Relaxed structures: Cu2ZnGeS4

In Cu2ZnGeS4, a fraction x of the Cu atoms was replaced by Ag. Every composition used one cell of 8 atoms with 2 of these sites, and the atoms and the lattice relaxed.

Cu2ZnGeS4 (I-42m), relaxed in LDA (VASP):
{"group": "I-42m", "cell": {"a": 5.211, "c": 10.442}, "sites": [["Cu", "4d", 0, 0.5, 0.25], ["Ge", "2b", 0, 0, 0.5], ["S", "8i", 0.2446, 0.2446, 0.6289], ["Zn", "2a", 0, 0, 0]]}

Cu2ZnGeS4 (I-42m), relaxed in MS-B86bl (VASP):
{"group": "I-42m", "cell": {"a": 5.311, "c": 10.688}, "sites": [["Cu", "4d", 0, 0.5, 0.25], ["Ge", "2b", 0, 0, 0.5], ["S", "8i", 0.2416, 0.2416, 0.6272], ["Zn", "2a", 0, 0, 0]]}

Cu2ZnGeS4 (I-42m), relaxed in PBEsol+D3(BJ) (SIESTA):
{"group": "I-42m", "cell": {"a": 5.225, "c": 10.474}, "sites": [["Cu", "4d", 0, 0.5, 0.25], ["Ge", "2b", 0, 0, 0.5], ["S", "8i", 0.2462, 0.2462, 0.6294], ["Zn", "2a", 0, 0, 0]]}

CuAgZnGeS4 (I-4), relaxed in HSE06 (our DFT code):
{"group": "I-4", "cell": {"a": 5.373, "c": 11.249}, "sites": [["Ag", "2d", 0, 0.5, 0.75], ["Cu", "2c", 0, 0.5, 0.25], ["Ge", "2b", 0, 0, 0.5], ["S", "8g", 0.223, 0.7453, 0.3834], ["Zn", "2a", 0, 0, 0]]}

CuAgZnGeS4 (I-4), relaxed in MS-B86bl (VASP):
{"group": "I-4", "cell": {"a": 5.403, "c": 11.15}, "sites": [["Ag", "2d", 0, 0.5, 0.75], ["Cu", "2c", 0, 0.5, 0.25], ["Ge", "2b", 0, 0, 0.5], ["S", "8g", 0.2232, 0.743, 0.3813], ["Zn", "2a", 0, 0, 0]]}

CuAgZnGeS4 (I-4), relaxed in PBEsol+D3(BJ) (SIESTA):
{"group": "I-4", "cell": {"a": 5.291, "c": 10.942}, "sites": [["Ag", "2d", 0, 0.5, 0.75], ["Cu", "2c", 0, 0.5, 0.25], ["Ge", "2b", 0, 0, 0.5], ["S", "8g", 0.2287, 0.7381, 0.3789], ["Zn", "2a", 0, 0, 0]]}

Ag2ZnGeS4 (I-42m), relaxed in HSE06 (our DFT code):
{"group": "I-42m", "cell": {"a": 5.361, "c": 12.116}, "sites": [["Ag", "4d", 0, 0.5, 0.25], ["Ge", "2b", 0, 0, 0.5], ["S", "8i", 0.2386, 0.2386, 0.6084], ["Zn", "2a", 0, 0, 0]]}

Ag2ZnGeS4 (I-42m), relaxed in MS-B86bl (VASP):
{"group": "I-42m", "cell": {"a": 5.387, "c": 12.074}, "sites": [["Ag", "4d", 0, 0.5, 0.25], ["Ge", "2b", 0, 0, 0.5], ["S", "8i", 0.2394, 0.2394, 0.6096], ["Zn", "2a", 0, 0, 0]]}
